Relaxed structures: Ga8Se3S5

In Ga8Se3S5, one Se atom in 6 (site 1 of 3) was replaced by Cl or As. All runs used one cell of 32 atoms, in which the atoms and the lattice relaxed.

Ga8Se3S5 (P1), relaxed in r2SCAN+rVV10:
32
Lattice="-1.2063 -3.6472 6.1992 1.2075 -3.6473 -6.199 14.893 1.8212 6.1052" pbc="T T T"
S 2.48 -3.644 -3.813
Ga 3.096 -3.643 -1.547
Ga 5.49 -3.643 -1.08
S 1.872 -5.467 -0.715
S 1.872 -1.82 -0.715
S 9.766 -3.654 -0.249
S 6.313 -1.819 0.148
Ga 10.597 -1.83 0.959
Ga 12.98 -1.83 1.443
Ga 2.494 -5.467 1.549
Ga 2.493 -1.82 1.549
Ga 4.888 -5.467 2.015
Ga 4.887 -1.819 2.015
S 1.273 -3.644 2.386
Se 9.018 -5.478 2.826
Se 9.018 -1.831 2.826
S 5.701 -3.643 3.25
S 5.7 0.005 3.25
Se 13.756 -1.83 3.743
Ga 9.99 -3.654 4.114
Ga 9.99 -0.007 4.113
Ga 12.378 -3.653 4.554
Ga 12.378 -0.006 4.554
Ga 1.889 -3.643 4.652
Ga 4.283 -3.643 5.119
S 8.559 -3.654 5.95
S 5.106 -1.819 6.347
Se 13.164 -3.653 6.849
Se 13.164 -0.006 6.849
Ga 9.39 -1.83 7.158
Ga 11.773 -1.83 7.642
Se 12.549 -1.83 9.942

Ga8Se3S5 (P1), relaxed in HSE06+D3(BJ):
32
Lattice="-1.1958 -3.6218 6.1565 1.1955 -3.6219 -6.1566 14.5582 1.8117 6.0249" pbc="T T T"
S 2.386 -3.62 -3.796
Ga 3.004 -3.62 -1.544
Ga 5.399 -3.621 -1.078
S 1.782 -5.431 -0.72
S 1.782 -1.81 -0.72
S 9.504 -3.622 -0.281
S 6.224 -1.81 0.141
Ga 10.34 -1.811 0.919
Ga 12.722 -1.812 1.402
Ga 2.407 -5.431 1.529
Ga 2.407 -1.809 1.529
Ga 4.801 -5.431 1.993
Ga 4.801 -1.81 1.993
S 1.191 -3.62 2.361
Se 8.77 -5.433 2.774
Se 8.77 -1.811 2.774
S 5.613 -3.621 3.221
S 5.614 0.001 3.221
Se 13.504 -1.812 3.687
Ga 9.742 -3.622 4.056
Ga 9.742 -0.001 4.056
Ga 12.128 -3.622 4.495
Ga 12.128 -0.001 4.495
Ga 1.809 -3.62 4.612
Ga 4.203 -3.62 5.078
S 8.309 -3.622 5.875
S 5.028 -1.81 6.298
Se 12.92 -3.622 6.775
Se 12.92 -0.001 6.775
Ga 9.144 -1.811 7.075
Ga 11.527 -1.811 7.558
Se 12.308 -1.811 9.843

Cl substituting for Se (site 1 of 3) in Ga8Se3S5 (P1), 1 in 6, spin-polarized, relaxed in r2SCAN+D3(BJ):
32
Lattice="-1.1982 -3.6395 6.1851 1.2013 -3.6385 -6.1839 14.901 1.8126 6.109" pbc="T T T"
S 2.484 -3.639 -3.803
Ga 3.109 -3.632 -1.543
Ga 5.501 -3.632 -1.077
S 1.894 -5.456 -0.71
S 1.879 -1.817 -0.709
S 9.776 -3.641 -0.283
S 6.326 -1.815 0.151
Ga 10.577 -1.817 0.929
Ga 2.507 -1.817 1.548
Ga 2.507 -5.456 1.552
Ga 12.854 -1.468 1.604
Ga 4.899 -5.455 2.015
Ga 4.899 -1.814 2.011
S 1.286 -3.635 2.382
Se 9.036 -5.467 2.823
Se 9.047 -1.824 2.824
S 5.715 -3.633 3.242
S 5.716 0.005 3.243
Se 13.822 -1.839 3.776
Ga 10.012 -3.648 4.102
Ga 10.044 -0.003 4.084
Ga 12.425 -0.005 4.532
Ga 1.909 -3.641 4.642
Ga 12.403 -3.649 4.551
Ga 4.301 -3.638 5.108
S 8.542 -3.649 5.901
S 5.119 -1.815 6.334
Se 13.312 -3.643 6.798
Cl 12.963 0 6.839
Ga 9.363 -1.83 7.109
Ga 11.608 -2.261 7.826
Se 12.628 -1.814 9.959

Cl substituting for Se (site 1 of 3) in Ga8Se3S5 (P1), 1 in 6, spin-polarized, relaxed in rVV10 (doubtful: this method may have relaxed the cell to another structure than the given one):
32
Lattice="-1.2363 -3.7022 6.3399 1.2449 -3.7457 -6.3638 14.8057 1.8646 6.164" pbc="T T T"
S 2.449 -3.754 -3.934
Ga 3.074 -3.733 -1.615
Ga 5.515 -3.739 -1.133
S 1.837 -5.601 -0.762
S 1.82 -1.877 -0.748
S 9.73 -3.728 -0.339
S 6.345 -1.879 0.132
Ga 10.504 -1.852 0.91
Ga 12.91 -1.704 1.484
Ga 2.453 -5.591 1.557
Ga 2.451 -1.865 1.565
Ga 4.892 -5.593 2.035
Ga 4.891 -1.864 2.042
S 1.212 -3.729 2.421
Se 8.911 -5.572 2.795
Se 8.903 -1.872 2.811
S 5.71 -3.729 3.303
S 5.712 -0.004 3.317
Se 13.829 -1.874 3.769
Ga 9.921 -3.723 4.123
Ga 9.884 -0.001 4.11
Ga 12.344 0 4.392
Ga 12.365 -3.721 4.577
Ga 1.832 -3.72 4.739
Ga 4.272 -3.722 5.219
S 8.455 -3.709 5.992
S 5.095 -1.859 6.486
Se 13.216 -3.697 6.922
Cl 12.981 0.045 6.894
Ga 9.264 -1.865 7.254
Ga 11.67 -1.987 7.815
Se 12.584 -1.815 10.107

Cl substituting for Se (site 1 of 3) in Ga8Se3S5 (P1), 1 in 6, spin-polarized, relaxed in r2SCAN+rVV10:
32
Lattice="-1.1976 -3.6405 6.1867 1.2008 -3.6392 -6.1853 14.903 1.8126 6.1122" pbc="T T T"
S 2.478 -3.64 -3.805
Ga 3.107 -3.633 -1.544
Ga 5.5 -3.633 -1.077
S 1.889 -5.458 -0.711
S 1.873 -1.818 -0.71
S 9.771 -3.64 -0.283
S 6.33 -1.816 0.151
Ga 10.579 -1.817 0.93
Ga 2.506 -1.818 1.549
Ga 2.506 -5.458 1.553
Ga 12.863 -1.48 1.601
Ga 4.899 -5.457 2.015
Ga 4.9 -1.815 2.012
S 1.281 -3.636 2.382
Se 9.034 -5.468 2.825
Se 9.048 -1.823 2.826
S 5.719 -3.635 3.243
S 5.72 0.004 3.244
Se 13.826 -1.838 3.779
Ga 10.014 -3.648 4.105
Ga 10.046 -0.001 4.089
Ga 12.43 -0.004 4.539
Ga 1.908 -3.642 4.643
Ga 12.406 -3.649 4.554
Ga 4.302 -3.639 5.11
S 8.541 -3.649 5.904
S 5.123 -1.816 6.336
Se 13.316 -3.643 6.803
Cl 12.979 0.003 6.846
Ga 9.362 -1.827 7.112
Ga 11.607 -2.266 7.832
Se 12.634 -1.814 9.963

Cl substituting for Se (site 1 of 3) in Ga8Se3S5 (P1), 1 in 6, spin-polarized, relaxed in HSE06+D3(BJ):
32
Lattice="-1.186 -3.6144 6.1382 1.1872 -3.6111 -6.1361 14.5825 1.8025 6.0318" pbc="T T T"
S 2.386 -3.614 -3.782
Ga 3.019 -3.608 -1.537
Ga 5.414 -3.61 -1.072
S 1.804 -5.42 -0.713
S 1.786 -1.807 -0.714
S 9.508 -3.607 -0.308
S 6.246 -1.806 0.147
Ga 10.333 -1.801 0.893
Ga 2.424 -5.42 1.535
Ga 2.423 -1.807 1.528
Ga 12.623 -1.501 1.547
Ga 4.818 -5.42 1.995
Ga 4.817 -1.806 1.99
S 1.201 -3.611 2.355
Se 8.785 -5.421 2.78
Se 8.807 -1.799 2.775
S 5.64 -3.612 3.214
S 5.64 -0.001 3.214
Se 13.582 -1.821 3.725
Ga 9.769 -3.614 4.045
Ga 9.809 0.006 4.036
Ga 12.155 -3.614 4.498
Ga 12.191 0.006 4.472
Ga 1.834 -3.62 4.6
Ga 4.228 -3.617 5.066
S 8.301 -3.616 5.831
S 5.053 -1.807 6.282
Se 13.062 -3.602 6.738
Cl 12.78 0.01 6.77
Ga 9.121 -1.806 7.031
Ga 11.371 -2.211 7.742
Se 12.408 -1.787 9.863

As substituting for Se (site 1 of 3) in Ga8Se3S5 (P1), 1 in 6, relaxed in r2SCAN+D3(BJ):
32
Lattice="-1.2097 -3.6454 6.2049 1.2117 -3.6533 -6.2092 14.6999 1.8243 6.0676" pbc="T T T"
S 2.441 -3.655 -3.825
Ga 3.046 -3.652 -1.56
Ga 5.44 -3.652 -1.092
S 1.834 -5.478 -0.725
S 1.832 -1.829 -0.724
S 9.624 -3.651 -0.291
S 6.25 -1.828 0.139
Ga 10.465 -1.827 0.918
Ga 12.858 -1.903 1.362
Ga 2.442 -5.476 1.541
Ga 2.436 -1.827 1.542
Ga 4.835 -5.475 2.007
Ga 4.83 -1.826 2.008
S 1.23 -3.653 2.382
Se 8.885 -5.475 2.788
Se 8.891 -1.822 2.79
S 5.639 -3.65 3.242
S 5.637 -0.002 3.244
Se 13.565 -1.811 3.691
Ga 9.844 -3.651 4.08
Ga 9.853 0.003 4.086
Ga 12.234 -3.649 4.518
Ga 1.836 -3.65 4.647
Ga 12.228 0.004 4.612
Ga 4.23 -3.649 5.115
S 8.419 -3.646 5.917
S 5.04 -1.824 6.345
Se 12.973 -3.645 6.819
As 13.132 0.004 6.841
Ga 9.253 -1.822 7.128
Ga 11.646 -1.743 7.571
Se 12.36 -1.83 9.899

As substituting for Se (site 1 of 3) in Ga8Se3S5 (P1), 1 in 6, relaxed in rVV10:
32
Lattice="-1.2395 -3.7227 6.3395 1.2425 -3.7341 -6.3456 14.728 1.8634 6.1342" pbc="T T T"
S 2.436 -3.736 -3.926
Ga 3.049 -3.732 -1.61
Ga 5.488 -3.732 -1.132
S 1.813 -5.597 -0.758
S 1.811 -1.869 -0.756
S 9.623 -3.732 -0.35
S 6.309 -1.868 0.125
Ga 10.477 -1.867 0.888
Ga 12.918 -1.951 1.339
Ga 2.428 -5.595 1.556
Ga 2.425 -1.867 1.559
Ga 4.866 -5.594 2.033
Ga 4.862 -1.865 2.036
S 1.195 -3.731 2.417
Se 8.859 -5.594 2.796
Se 8.863 -1.863 2.799
S 5.681 -3.729 3.296
S 5.678 -0.001 3.299
Se 13.636 -1.85 3.72
Ga 9.838 -3.73 4.118
Ga 9.85 0.001 4.125
Ga 12.275 -3.729 4.566
Ga 1.808 -3.727 4.732
Ga 12.27 0.001 4.669
Ga 4.247 -3.726 5.211
S 8.386 -3.726 5.993
S 5.069 -1.862 6.467
Se 13.028 -3.723 6.918
As 13.2 0.006 6.942
Ga 9.235 -1.863 7.232
Ga 11.675 -1.776 7.682
Se 12.399 -1.868 10.064

As substituting for Se (site 1 of 3) in Ga8Se3S5 (P1), 1 in 6, relaxed in r2SCAN+rVV10:
32
Lattice="-1.2101 -3.6465 6.2071 1.212 -3.6546 -6.2114 14.7074 1.8252 6.0703" pbc="T T T"
S 2.44 -3.657 -3.827
Ga 3.048 -3.654 -1.561
Ga 5.444 -3.654 -1.092
S 1.833 -5.48 -0.725
S 1.831 -1.83 -0.725
S 9.625 -3.652 -0.292
S 6.257 -1.829 0.14
Ga 10.469 -1.827 0.918
Ga 12.864 -1.903 1.362
Ga 2.443 -5.478 1.542
Ga 2.437 -1.828 1.542
Ga 4.839 -5.478 2.008
Ga 4.833 -1.827 2.009
S 1.229 -3.655 2.382
Se 8.887 -5.476 2.789
Se 8.893 -1.822 2.792
S 5.645 -3.651 3.244
S 5.643 -0.003 3.246
Se 13.573 -1.81 3.692
Ga 9.849 -3.651 4.082
Ga 9.858 0.004 4.088
Ga 12.241 -3.649 4.52
Ga 1.837 -3.652 4.649
Ga 12.234 0.005 4.614
Ga 4.233 -3.651 5.117
S 8.42 -3.647 5.919
S 5.046 -1.825 6.348
Se 12.981 -3.645 6.823
As 13.141 0.005 6.844
Ga 9.257 -1.822 7.131
Ga 11.652 -1.742 7.573
Se 12.368 -1.829 9.903

As substituting for Se (site 1 of 3) in Ga8Se3S5 (P1), 1 in 6, relaxed in HSE06+D3(BJ):
32
Lattice="-1.1979 -3.6231 6.1812 1.1967 -3.6427 -6.193 14.3114 1.8287 6.0058" pbc="T T T"
S 2.322 -3.643 -3.827
Ga 2.926 -3.637 -1.571
Ga 5.322 -3.638 -1.105
S 1.72 -5.455 -0.738
S 1.718 -1.821 -0.732
S 9.335 -3.622 -0.326
S 6.134 -1.823 0.122
Ga 10.182 -1.812 0.883
Ga 12.576 -1.894 1.333
Ga 2.326 -5.449 1.518
Ga 2.326 -1.817 1.523
Ga 4.721 -5.45 1.982
Ga 4.72 -1.818 1.986
S 1.122 -3.632 2.36
Se 8.618 -5.437 2.746
Se 8.616 -1.8 2.751
S 5.527 -3.635 3.214
S 5.524 -0.002 3.219
Se 13.272 -1.788 3.638
Ga 9.572 -3.619 4.034
Ga 9.583 0.012 4.045
Ga 11.961 -3.622 4.47
Ga 1.729 -3.63 4.615
Ga 11.958 0.002 4.569
Ga 4.125 -3.63 5.082
S 8.152 -3.615 5.866
S 4.935 -1.814 6.309
Se 12.678 -3.612 6.761
As 12.838 0.027 6.776
Ga 8.98 -1.793 7.067
Ga 11.373 -1.723 7.512
Se 12.075 -1.806 9.822
